Relaxed structures: LuPdIn

One point defect at a time was put into LuPdIn: Pd vacancy (next to 6 In and 3 Lu); Pd-on-Lu antisite. The perfect cell has 27 atoms. Its lattice was held, and the atoms relaxed.

LuPdIn (P31m), relaxed in r2SCAN:
{"group": "P31m", "cell": {"a": 7.626, "c": 3.713}, "sites": [["In", "3c", 0, 0.7364, 0.0001], ["Lu", "3c", 0, 0.4052, 0.4999], ["Pd", "1a", 0, 0, 0.5003], ["Pd", "2b", "1/3", "2/3", 0.9998]]}

LuPdIn (P31m), relaxed in PBEsol:
{"group": "P31m", "cell": {"a": 7.571, "c": 3.68}, "sites": [["In", "3c", 0, 0.2643, 0.9999], ["Lu", "3c", 0, 0.5953, 0.5001], ["Pd", "1a", 0, 0, 0.4998], ["Pd", "2b", "1/3", "2/3", 0.0002]]}

A neutral Pd vacancy (next to 6 In and 3 Lu) in LuPdIn (P31m), 27-atom cell, relaxed in r2SCAN:
{"group": "R3m", "cell": {"a": 13.209, "c": 11.139}, "sites": [["In", "9b", 0.0824, 0.1647, 0.0258], ["In", "9b", 0.0824, 0.1649, 0.6634], ["In", "9b", 0.0849, 0.1699, 0.3113], ["Lu", "9b", 0.1878, 0.3757, 0.8358], ["Lu", "9b", 0.1991, 0.3982, 0.5034], ["Lu", "9b", 0.2007, 0.4014, 0.1614], ["Pd", "3a", 0, 0, 0.4825], ["Pd", "3a", 0, 0, 0.8473], ["Pd", "18c", 0.0001, 0.33, 0.6668]]}

A neutral Pd vacancy (next to 6 In and 3 Lu) in LuPdIn (P31m), 27-atom cell, relaxed in PBEsol:
{"group": "R3m", "cell": {"a": 13.113, "c": 11.04}, "sites": [["In", "9b", 0.0825, 0.165, 0.0258], ["In", "9b", 0.0828, 0.1656, 0.6633], ["In", "9b", 0.085, 0.1701, 0.3111], ["Lu", "9b", 0.1879, 0.3758, 0.8359], ["Lu", "9b", 0.1991, 0.3982, 0.5032], ["Lu", "9b", 0.201, 0.4019, 0.1615], ["Pd", "3a", 0, 0, 0.4829], ["Pd", "3a", 0, 0, 0.8469], ["Pd", "18c", 0.0001, 0.3303, 0.6669]]}

A neutral Pd-on-Lu antisite in LuPdIn (P31m), 27-atom cell, relaxed in r2SCAN:
27
Lattice="7.6263 0 3.713 -3.8132 6.6046 3.713 -3.8132 -6.6046 3.713" pbc="T T T"
Pd 0.109 -0.188 1.633
Lu -1.48 -2.692 1.825
Lu 3.071 -0.064 1.825
Pd -1.395 2.417 1.832
In -2.67 4.625 3.435
In -1.915 0.093 3.548
In 0.876 1.705 3.548
Pd -3.767 -2.082 3.719
In 0.98 -1.698 3.714
Pd 3.687 2.222 3.719
In -2.887 -4.741 3.788
Pd 0.006 -4.373 3.778
Pd 3.785 -2.192 3.778
In 5.55 0.13 3.788
Lu 2.23 -3.862 5.634
Lu -1.488 -2.571 5.591
Pd -0.019 0.032 5.623
Lu 2.97 0.003 5.591
Lu -4.499 0.088 5.582
Lu -1.543 2.672 5.597
Lu 2.173 3.941 5.582
Pd -3.746 -2.181 7.357
Pd 3.762 2.153 7.357
In -1.993 0.04 7.51
In 0.962 1.746 7.51
In 1.07 -1.853 7.68
Pd -0.015 0.026 9.408

A neutral Pd-on-Lu antisite in LuPdIn (P31m), 27-atom cell, relaxed in PBEsol:
27
Lattice="7.5706 0 3.6799 -3.7853 6.5563 3.6799 -3.7853 -6.5563 3.6799" pbc="T T T"
Pd 0.105 -0.182 1.624
Lu -1.463 -2.676 1.807
Lu 3.049 -0.071 1.807
Pd -1.397 2.42 1.799
In -2.654 4.597 3.405
In -1.905 0.09 3.519
In 0.874 1.694 3.519
Pd -3.74 -2.073 3.701
In 0.98 -1.697 3.681
Pd 3.665 2.202 3.701
In -2.857 -4.705 3.755
Pd 0.005 -4.341 3.755
Pd 3.757 -2.175 3.755
In 5.503 0.121 3.755
Lu -1.476 -2.551 5.542
Lu 2.947 0.003 5.542
Lu -4.468 0.099 5.533
Lu -1.53 2.649 5.541
Lu 2.149 3.919 5.533
Lu 2.217 -3.841 5.593
Pd -0.012 0.02 5.575
Pd -3.723 -2.172 7.27
Pd 3.742 2.138 7.27
In -1.984 0.041 7.44
In 0.956 1.739 7.44
In 1.061 -1.837 7.61
Pd -0.017 0.029 9.322
